Relaxed structures from a DFT study of C on As's site in GaAs (F-43m)

They can include metastable forms and reference structures, such as a clean host or a free molecule. Learned potentials proposed many of the starting structures, and made any amorphous part.

A periodic cell (As26CGa27, charge -1), relaxed in r2SCAN:
54
Lattice="-8.502 0 8.502 0 8.502 8.502 -8.502 8.502 0" pbc="T T T"
Ga -8.511 5.679 2.844
Ga -11.32 8.495 2.846
As -4.249 4.258 4.25
As -7.078 7.135 4.2
As -9.868 9.934 4.201
Ga -8.501 2.842 5.687
Ga -2.834 2.831 5.666
Ga -11.332 5.663 5.668
Ga -5.677 5.678 5.665
Ga -14.154 8.494 5.682
Ga -8.512 8.495 5.651
As -7.056 4.204 7.133
As -9.913 7.078 7.088
As -4.248 7.094 7.082
As -12.799 9.933 7.135
As -7.086 9.92 7.077
As -9.917 12.758 7.084
Ga -11.316 2.841 8.499
Ga -8.502 5.644 8.499
Ga -14.157 5.679 8.49
Ga -2.83 5.68 8.507
Ga -11.347 8.496 8.49
Ga -5.67 8.509 8.503
Ga -8.497 11.337 8.502
Ga -16.776 8.722 8.727
Ga -14.385 11.113 8.723
As -9.869 4.203 9.943
As -12.8 7.135 9.92
As -7.08 7.08 9.919
C -15.586 9.933 9.917
As -9.921 9.919 9.915
As -4.242 9.918 9.923
As -12.794 12.709 9.895
As -7.082 12.761 9.919
As -9.867 15.638 9.916
Ga -14.393 8.725 11.107
Ga -16.781 11.111 11.115
Ga -11.335 5.678 11.324
Ga -8.495 8.508 11.331
Ga -11.352 11.344 11.336
Ga -5.668 11.336 11.334
Ga -14.165 14.146 11.339
As -12.799 9.908 12.702
As -15.609 12.708 12.707
As -9.918 7.093 12.753
As -7.078 9.917 12.76
As -9.917 12.745 12.754
As -12.751 15.577 12.751
Ga -14.165 11.345 14.149
Ga -8.492 5.679 14.17
Ga -11.333 8.526 14.168
As -9.865 9.907 15.638
As -12.749 12.745 15.586
As -15.586 15.636 15.634

A periodic cell (As26CGa27, charge +1), relaxed in r2SCAN:
54
Lattice="-8.502 0 8.502 0 8.502 8.502 -8.502 8.502 0" pbc="T T T"
Ga -11.324 8.481 2.884
Ga -3.062 5.911 3.047
Ga -8.172 10.989 3.033
Ga -5.602 8.448 3.077
As -4.215 4.171 4.208
As -7.164 7.07 4.278
As -9.892 9.834 4.363
Ga -5.601 5.682 5.598
Ga -2.837 8.455 5.617
Ga -5.676 0.016 5.687
Ga -11.335 5.676 5.691
Ga -11.325 11.321 5.749
Ga -8.48 14.169 5.747
Ga -8.522 8.441 5.821
Ga -5.622 11.36 5.812
As -7.059 4.271 6.917
As -4.243 7.082 7.055
As -9.921 12.761 7.129
As -9.944 7.013 7.205
As -7.066 9.895 7.15
As -12.868 9.964 7.17
Ga -8.393 5.583 8.47
Ga -2.853 5.685 8.519
Ga -5.642 8.473 8.532
Ga -11.363 8.559 8.502
Ga -8.509 11.324 8.523
Ga -5.731 14.184 8.493
Ga -8.466 0.361 8.615
Ga -6.04 2.792 8.604
C -7.708 2.036 9.53
As -9.243 3.566 9.667
As -7.061 7.041 9.934
As -12.849 7.166 9.901
As -9.939 9.928 9.935
As -4.207 9.893 9.928
As -12.865 12.726 9.868
As -7.106 12.764 9.922
As -9.9 15.694 9.881
Ga -8.476 8.511 11.282
Ga -5.682 11.309 11.27
Ga -11.376 11.397 11.277
Ga -8.559 14.203 11.273
Ga -14.149 14.149 11.382
As -9.847 7.06 12.731
As -7.075 9.913 12.714
As -9.964 12.8 12.698
As -12.738 10.007 12.792
As -15.522 12.723 12.848
As -12.759 15.588 12.798
Ga -8.528 11.361 14.051
As -9.933 9.901 15.424
As -12.678 12.778 15.696
As -15.626 15.714 15.675
Ga -11.254 11.234 16.971

A periodic cell (As63CGa64, charge -1), relaxed in r2SCAN:
128
Lattice="-11.336 0 11.336 0 11.336 11.336 -11.336 11.336 0" pbc="T T T"
Ga -11.339 8.528 2.838
Ga -14.144 11.327 2.839
As -4.247 4.247 4.247
As -7.089 7.087 4.247
As -9.901 9.982 4.188
As -12.69 12.765 4.189
Ga -8.511 8.534 5.635
Ga -11.341 11.328 5.643
Ga -14.136 14.16 5.635
Ga -11.34 5.672 5.675
Ga -5.67 5.666 5.667
Ga -16.998 11.331 5.673
As -7.089 4.247 7.089
As -9.906 7.082 7.084
As -4.251 7.084 7.085
As -12.751 9.918 7.081
As -7.088 9.922 7.081
As -9.92 12.749 7.074
As -15.587 12.763 7.084
As -12.748 15.584 7.081
Ga -11.338 2.834 8.528
Ga -8.513 5.632 8.538
Ga -11.337 8.493 8.496
Ga -5.67 8.502 8.504
Ga -19.833 11.327 8.53
Ga -14.176 11.332 8.496
Ga -8.508 11.339 8.498
Ga -17.037 14.16 8.535
Ga -11.331 14.163 8.498
Ga -14.168 17.002 8.504
As -12.752 7.078 9.92
As -7.087 7.078 9.922
As -15.59 9.919 9.921
As -9.922 9.913 9.917
As -4.248 9.922 9.922
As -12.756 12.749 9.917
As -7.081 12.753 9.914
As -15.591 15.583 9.923
As -9.916 15.588 9.915
As -12.748 18.423 9.923
As -9.905 4.184 9.985
As -18.483 12.766 9.981
Ga -14.144 2.834 11.334
Ga -11.341 5.643 11.331
Ga -16.997 5.672 11.332
Ga -19.835 8.529 11.334
Ga -14.177 8.493 11.334
Ga -8.507 8.495 11.341
Ga -17.03 11.328 11.33
Ga -11.338 11.332 11.335
Ga -5.664 11.339 11.342
Ga -14.175 14.163 11.342
Ga -8.499 14.17 11.333
Ga -17.039 16.968 11.348
Ga -11.33 17.006 11.342
Ga -14.137 19.87 11.345
Ga -22.442 11.564 11.567
Ga -20.067 13.937 11.566
As -18.486 15.52 12.74
As -15.586 18.419 12.74
As -12.688 21.316 12.735
As -12.687 4.184 12.766
As -15.587 7.081 12.766
As -9.919 7.071 12.753
As -12.756 9.913 12.75
As -7.082 9.914 12.756
As -18.483 9.981 12.772
As -15.599 12.748 12.752
As -4.239 12.749 12.755
C -21.255 12.754 12.753
As -9.918 12.753 12.753
As -12.757 15.589 12.756
As -7.081 15.589 12.75
As -9.919 18.432 12.753
Ga -20.068 11.564 13.94
Ga -22.443 13.937 13.941
Ga -14.134 5.631 14.16
Ga -17.036 8.534 14.162
Ga -11.331 8.495 14.165
Ga -14.173 11.339 14.164
Ga -8.5 11.333 14.172
Ga -17.029 14.17 14.173
Ga -11.339 14.17 14.174
Ga -5.664 14.163 14.165
Ga -19.832 16.979 14.175
Ga -14.177 17.007 14.173
Ga -8.508 17.006 14.165
Ga -16.998 19.828 14.172
As -18.485 12.735 15.522
As -21.267 15.52 15.522
As -12.75 7.079 15.584
As -15.59 9.922 15.584
As -9.916 9.914 15.59
As -7.082 12.749 15.591
As -12.757 12.753 15.592
As -15.592 15.58 15.584
As -9.922 15.589 15.591
As -18.421 18.414 15.587
As -12.748 18.424 15.581
As -15.583 21.255 15.583
Ga -14.169 8.503 17.003
Ga -17.038 11.345 16.97
Ga -11.33 11.34 17.009
Ga -19.835 14.17 16.979
Ga -14.176 14.17 17.012
Ga -8.508 14.163 17.009
Ga -22.66 16.968 16.969
Ga -17.002 17.001 17.006
Ga -19.837 19.829 17.01
Ga -14.169 19.835 17.003
As -12.75 9.921 18.425
As -15.587 12.737 18.421
As -9.916 12.749 18.434
As -18.424 15.58 18.415
As -12.749 15.58 18.428
As -21.267 18.419 18.422
As -15.587 18.421 18.422
As -18.424 21.255 18.425
Ga -16.997 14.171 19.832
Ga -19.835 17.008 19.831
Ga -14.171 17 19.838
Ga -17.006 19.835 19.839
Ga -14.135 11.345 19.873
Ga -22.663 19.87 19.871
As -12.688 12.735 21.32
As -15.58 15.579 21.26
As -18.427 18.425 21.261
As -21.274 21.316 21.32

A periodic cell (As26CGa27, charge -1), relaxed in HSE06:
54
Lattice="-8.502 0 8.502 0 8.502 8.502 -8.502 8.502 0" pbc="T T T"
Ga -8.511 5.691 2.843
Ga -11.309 8.49 2.842
As -4.256 4.254 4.244
As -7.062 7.137 4.198
As -9.872 9.941 4.204
Ga -8.511 8.491 5.642
Ga -8.505 2.843 5.702
Ga -2.831 2.839 5.666
Ga -5.673 5.679 5.666
Ga -14.158 8.49 5.695
As -7.044 4.206 7.133
As -9.913 7.08 7.086
As -4.253 7.099 7.089
As -12.793 9.942 7.13
As -7.082 9.921 7.065
As -9.909 12.758 7.091
Ga -11.3 2.843 8.495
Ga -8.507 5.634 8.493
Ga -14.157 5.691 8.49
Ga -2.834 5.677 8.509
Ga -11.356 8.49 8.489
Ga -5.676 8.512 8.511
Ga -8.493 11.329 8.507
Ga -16.774 8.729 8.73
Ga -14.386 11.11 8.72
As -12.802 7.138 9.938
As -7.083 7.065 9.918
C -15.586 9.938 9.917
As -9.935 9.92 9.919
As -4.229 9.921 9.918
As -12.801 12.703 9.887
As -7.082 12.771 9.918
As -9.863 15.639 9.896
As -9.867 4.205 9.955
Ga -14.398 8.73 11.104
Ga -16.784 11.11 11.115
Ga -11.335 5.678 11.328
Ga -8.489 8.513 11.326
Ga -11.362 11.348 11.343
Ga -5.674 11.328 11.327
Ga -14.159 14.141 11.344
As -9.911 7.099 12.747
As -12.803 9.894 12.697
As -15.616 12.705 12.7
As -7.082 9.921 12.774
As -9.91 12.745 12.753
As -12.75 15.586 12.754
Ga -14.16 11.347 14.138
Ga -8.491 5.676 14.165
Ga -11.336 8.521 14.166
Ga -11.333 14.162 14.17
As -9.865 9.887 15.638
As -12.751 12.744 15.591
As -15.608 15.637 15.641

A periodic cell (As26CGa27, net moment 1 μB), relaxed in HSE06:
54
Lattice="-8.502 0 8.502 0 8.502 8.502 -8.502 8.502 0" pbc="T T T"
Ga -5.672 2.842 2.845
Ga -8.516 5.688 2.852
Ga -11.322 8.504 2.856
As -7.077 7.125 4.212
As -9.878 9.936 4.216
As -4.252 4.255 4.259
Ga -8.508 2.848 5.706
Ga -2.839 2.838 5.678
Ga -11.338 5.669 5.681
Ga -5.682 5.681 5.679
Ga -14.16 8.503 5.697
Ga -8.516 8.504 5.658
As -7.06 4.197 7.147
As -9.914 7.072 7.097
As -4.255 7.088 7.095
As -12.799 9.933 7.144
As -7.092 9.914 7.087
As -9.92 12.756 7.094
Ga -11.312 2.847 8.51
Ga -8.507 5.648 8.512
Ga -14.161 5.689 8.503
Ga -2.84 5.681 8.521
Ga -11.354 8.501 8.5
Ga -5.674 8.517 8.516
Ga -8.505 11.345 8.514
Ga -16.778 8.73 8.743
Ga -14.393 11.115 8.735
As -12.805 7.131 9.941
As -7.087 7.074 9.929
C -15.59 9.926 9.928
As -9.929 9.912 9.927
As -4.244 9.915 9.933
As -12.805 12.699 9.905
As -7.086 12.756 9.93
As -9.874 15.631 9.918
As -9.871 4.194 9.959
Ga -14.402 8.732 11.117
Ga -16.785 11.113 11.127
Ga -11.336 5.683 11.333
Ga -8.499 8.515 11.344
Ga -11.36 11.351 11.35
Ga -14.17 14.152 11.35
As -12.805 9.893 12.709
As -15.613 12.699 12.715
As -9.921 7.089 12.763
As -7.084 9.914 12.775
As -9.92 12.739 12.766
As -12.755 15.573 12.763
Ga -8.493 5.683 14.178
Ga -11.339 8.528 14.18
Ga -14.168 11.348 14.155
As -12.755 12.735 15.598
As -15.599 15.63 15.647
As -9.868 9.889 15.651

A periodic cell (As26CGa27, charge +1), relaxed in HSE06:
54
Lattice="-8.502 0 8.502 0 8.502 8.502 -8.502 8.502 0" pbc="T T T"
Ga -11.323 8.478 2.881
Ga -8.202 11.019 3.026
Ga -3.044 5.891 3.061
Ga -5.536 8.382 3.103
As -4.21 4.158 4.221
As -7.166 7.071 4.275
As -9.906 9.851 4.356
Ga -5.6 5.679 5.599
Ga -2.835 8.452 5.616
Ga -11.336 5.678 5.684
Ga -14.172 8.514 5.7
Ga -8.523 8.459 5.806
Ga -11.33 11.31 5.772
Ga -5.636 11.364 5.796
Ga -8.47 14.173 5.764
As -7.051 4.269 6.918
As -4.244 7.084 7.061
As -7.066 9.901 7.147
As -9.921 12.766 7.135
As -9.943 7.025 7.19
As -12.885 9.974 7.192
Ga -8.398 5.586 8.454
Ga -2.854 5.686 8.526
Ga -5.643 8.475 8.537
Ga -11.359 8.563 8.496
Ga -8.507 11.325 8.523
Ga -5.738 14.179 8.483
Ga -8.466 0.379 8.633
Ga -6.06 2.795 8.623
C -7.721 2.048 9.554
As -9.253 3.57 9.639
As -7.065 7.035 9.928
As -12.821 7.134 9.893
As -9.937 9.929 9.934
As -4.201 9.899 9.926
As -12.869 12.723 9.855
As -7.102 12.764 9.923
As -9.898 15.701 9.872
Ga -8.472 8.509 11.279
Ga -5.68 11.305 11.271
Ga -11.377 11.397 11.266
Ga -8.56 14.205 11.264
Ga -14.147 14.144 11.378
As -9.831 7.058 12.739
As -7.071 9.907 12.721
As -9.963 12.797 12.695
As -12.737 10.009 12.788
As -15.539 12.734 12.842
As -12.765 15.59 12.792
Ga -8.528 11.358 14.055
As -9.931 9.893 15.43
As -12.688 12.778 15.68
As -15.635 15.73 15.688
Ga -11.262 11.235 16.952

A periodic cell (As26CGa27, charge -1), relaxed in DD-RSH-CAM:
54
Lattice="-8.502 0 8.502 0 8.502 8.502 -8.502 8.502 0" pbc="T T T"
Ga -8.51 5.686 2.843
Ga -11.315 8.494 2.844
As -4.25 4.258 4.248
As -7.067 7.14 4.197
As -9.868 9.942 4.2
Ga -8.511 8.494 5.646
Ga -8.502 2.842 5.695
Ga -2.833 2.832 5.666
Ga -5.678 5.677 5.665
Ga -14.156 8.493 5.688
As -7.047 4.203 7.137
As -9.912 7.079 7.088
As -4.248 7.093 7.082
As -12.798 9.942 7.135
As -7.084 9.92 7.071
As -9.914 12.759 7.085
Ga -11.307 2.841 8.498
Ga -8.503 5.639 8.497
Ga -14.157 5.685 8.491
Ga -11.351 8.494 8.49
Ga -5.671 8.509 8.505
Ga -8.496 11.334 8.504
Ga -11.333 14.179 8.511
Ga -16.772 8.727 8.732
Ga -14.388 11.109 8.724
As -12.803 7.141 9.933
As -7.081 7.075 9.919
C -15.586 9.935 9.917
As -9.927 9.92 9.917
As -4.237 9.919 9.92
As -12.8 12.704 9.886
As -7.082 12.765 9.919
As -9.864 15.642 9.903
As -9.865 4.202 9.952
Ga -14.398 8.729 11.103
Ga -16.78 11.108 11.113
Ga -11.335 5.677 11.322
Ga -8.494 8.509 11.331
Ga -11.357 11.345 11.339
Ga -5.67 11.333 11.332
Ga -14.163 14.142 11.34
As -12.804 9.897 12.697
As -15.617 12.705 12.701
As -9.918 7.093 12.753
As -7.08 9.919 12.766
As -9.914 12.745 12.753
As -12.752 15.581 12.751
Ga -14.164 11.345 14.142
Ga -11.334 8.526 14.168
Ga -16.991 14.179 14.169
Ga -11.332 14.164 14.17
As -9.862 9.894 15.642
As -12.75 12.745 15.588
As -15.6 15.641 15.639

A periodic cell (As26CGa27, net moment 1 μB), relaxed in DD-RSH-CAM:
54
Lattice="-8.502 0 8.502 0 8.502 8.502 -8.502 8.502 0" pbc="T T T"
Ga -5.675 2.84 2.841
Ga -8.518 5.69 2.854
Ga -11.322 8.5 2.857
As -7.074 7.135 4.206
As -9.874 9.937 4.215
As -4.256 4.255 4.261
Ga -8.507 2.847 5.712
Ga -11.338 5.665 5.677
Ga -5.684 5.687 5.677
Ga -14.16 8.502 5.701
Ga -8.521 8.498 5.66
Ga -11.336 11.339 5.678
As -7.047 4.196 7.149
As -9.919 7.067 7.101
As -4.256 7.093 7.095
As -12.799 9.941 7.142
As -7.091 9.915 7.078
As -9.921 12.758 7.099
Ga -11.307 2.848 8.512
Ga -8.506 5.644 8.511
Ga -14.161 5.69 8.501
Ga -2.841 5.686 8.523
Ga -11.356 8.502 8.498
Ga -5.678 8.519 8.516
Ga -8.501 11.341 8.512
Ga -16.779 8.727 8.743
Ga -14.387 11.113 8.733
As -12.804 7.132 9.943
As -7.085 7.069 9.931
C -15.591 9.928 9.925
As -9.935 9.916 9.926
As -4.24 9.914 9.934
As -12.807 12.697 9.895
As -7.089 12.761 9.929
As -9.871 15.636 9.915
As -9.865 4.195 9.968
Ga -14.402 8.73 11.112
Ga -16.785 11.109 11.133
Ga -11.335 5.683 11.336
Ga -8.498 8.52 11.34
Ga -11.368 11.349 11.35
Ga -14.169 14.146 11.349
As -12.813 9.885 12.706
As -15.623 12.696 12.712
As -9.917 7.092 12.764
As -7.084 9.916 12.78
As -9.92 12.733 12.765
As -12.759 15.572 12.764
Ga -11.338 8.53 14.179
Ga -14.166 11.351 14.152
Ga -16.993 14.184 14.181
As -12.752 12.736 15.601
As -9.865 9.883 15.656
As -15.605 15.634 15.651

A periodic cell (As26CGa27, charge +1), relaxed in DD-RSH-CAM:
54
Lattice="-8.502 0 8.502 0 8.502 8.502 -8.502 8.502 0" pbc="T T T"
Ga -11.319 8.472 2.88
Ga -3.04 5.889 3.03
Ga -8.172 10.99 3.048
Ga -5.59 8.438 3.062
As -4.201 4.152 4.206
As -7.168 7.082 4.27
As -9.905 9.844 4.358
Ga -5.593 5.683 5.584
Ga -2.838 8.444 5.604
Ga -11.337 5.679 5.688
Ga -14.17 8.515 5.704
Ga -8.531 8.449 5.816
Ga -11.325 11.312 5.768
Ga -5.629 11.372 5.807
Ga -8.474 14.169 5.765
As -7.041 4.271 6.917
As -4.248 7.086 7.063
As -7.061 9.896 7.145
As -9.924 12.764 7.139
As -9.947 7.015 7.209
As -12.887 9.988 7.189
Ga -8.4 5.574 8.469
Ga -2.854 5.688 8.526
Ga -5.644 8.475 8.545
Ga -11.367 8.568 8.492
Ga -8.505 11.322 8.521
Ga -5.742 14.187 8.479
Ga -8.462 0.368 8.632
Ga -6.051 2.79 8.623
C -7.709 2.034 9.557
As -9.242 3.559 9.673
As -12.867 12.72 9.842
As -7.064 7.028 9.934
As -12.84 7.154 9.889
As -9.944 9.932 9.932
As -4.194 9.9 9.93
As -7.105 12.768 9.92
As -9.894 15.701 9.863
Ga -8.471 8.514 11.276
Ga -5.686 11.302 11.268
Ga -11.384 11.401 11.267
Ga -8.563 14.209 11.264
Ga -14.14 14.136 11.376
As -9.826 7.05 12.726
As -7.073 9.907 12.73
As -9.965 12.8 12.695
As -12.747 10.011 12.787
As -15.535 12.737 12.846
As -12.767 15.589 12.793
Ga -8.53 11.363 14.06
As -9.931 9.884 15.428
As -12.679 12.783 15.697
As -15.644 15.733 15.684
Ga -11.25 11.24 16.966
